Relaxed structures: GeTe

In GeTe, every Te atom was replaced by S or Se. Each began in the structure of GeTe, and the atoms and the lattice relaxed within its symmetry.

GeS (Fm-3m), unstable to distortion according to a learned potential, relaxed in r2SCAN (GPAW):
{"group": "Fm-3m", "cell": {"a": 5.38}, "sites": [["Ge", "4a", 0, 0, 0], ["S", "4b", 0, 0, 0.5]]}

GeSe (Fm-3m), unstable to distortion according to a learned potential, relaxed in r2SCAN (GPAW):
{"group": "Fm-3m", "cell": {"a": 5.607}, "sites": [["Ge", "4a", 0, 0, 0], ["Se", "4b", 0, 0, 0.5]]}
